Relaxed structures: Ir

One point defect at a time was put into pure Ir: Ir vacancy; C interstitial. The perfect cell has 27 atoms. Its lattice was held, and the atoms relaxed.

A neutral Ir vacancy in Ir (Fm-3m), 27-atom cell, relaxed in PBE (VASP):
{"group": "Fm-3m", "cell": {"a": 11.62}, "sites": [["Ir", "24e", 0, 0, 0.3308], ["Ir", "32f", 0.167, 0.167, 0.333], ["Ir", "48h", 0, 0.1648, 0.1648]]}

A neutral C interstitial in Ir (Fm-3m), 27-atom cell, relaxed in PBE (VASP):
{"group": "Fm-3m", "cell": {"a": 11.62}, "sites": [["C", "4b", 0, 0, 0.5], ["Ir", "4a", 0, 0, 0], ["Ir", "24e", 0, 0, 0.3238], ["Ir", "32f", 0.1678, 0.1678, 0.3322], ["Ir", "48h", 0, 0.1669, 0.1669]]}
